Computed properties of Hf4AuIn3 (I4/mmm)

This crystal was modelled from Hf4AgIn3 (I4/mmm) by replacing Ag by Au.

Method
We optimised the atoms and lattice with plane-wave r2SCAN in VASP, keeping the symmetry. We then ran vdW-DF-cx (VASP) on the result. For comparison we relaxed it with PBEsol (GPAW) and the machine-learned potential PET-OMat-S.

Computing times, on virtual CPUs of a shared AMD EPYC server
Method | k-points | One run
r2SCAN (VASP) | 9×9×9 | not given
r2SCAN (GPAW) | 9×9×9 | 14 min on 8 CPUs
PBEsol (GPAW) | 9×9×9 | 3.8 min on 8 CPUs
vdW-DF-cx (VASP) | 9×9×9 | not given
PET-OMat-S | n/a | under 1 s on 1 CPU
One run is the wall time to compute the 8-atom cell from scratch, at fixed geometry with those k-points, plus any analysis of its bands, orbitals and charges, which differs between methods.

The density of states is a broadened average over interpolated bands, and can be 20% or more from the value at the Fermi level itself.

Structure
data_Hf4AuIn3
_symmetry_space_group_name_H-M 'I4/mmm'
_symmetry_Int_Tables_number 139
_cell_length_a 4.346
_cell_length_b 4.346
_cell_length_c 17.44
_cell_angle_alpha 90
_cell_angle_beta 90
_cell_angle_gamma 90
loop_
_atom_site_label
_atom_site_fract_x
_atom_site_fract_y
_atom_site_fract_z
Au1 0 0 0
In1 0 0 0.5
In2 0 0 0.2496
Hf1 0 0.5 0.1219

Stability
At 0 K, PET-OMat-S finds no imaginary vibration in a supercell of 32 atoms.

Properties
Formation energy (eV/atom): r2SCAN gives −0.300, PBEsol gives −0.310, PET-OMat-S gives −0.222
Volume per atom (Å³): r2SCAN gives 20.59, PBEsol gives 20.13, PET-OMat-S gives 20.98
Bulk modulus (GPa): PET-OMat-S gives 105
Density of states at E_F (states/eV per atom): r2SCAN gives 0.65, PBEsol gives 0.72, vdW-DF-cx gives 0.74

It has no band gap in r2SCAN, and the states at the Fermi level are mainly Hf d.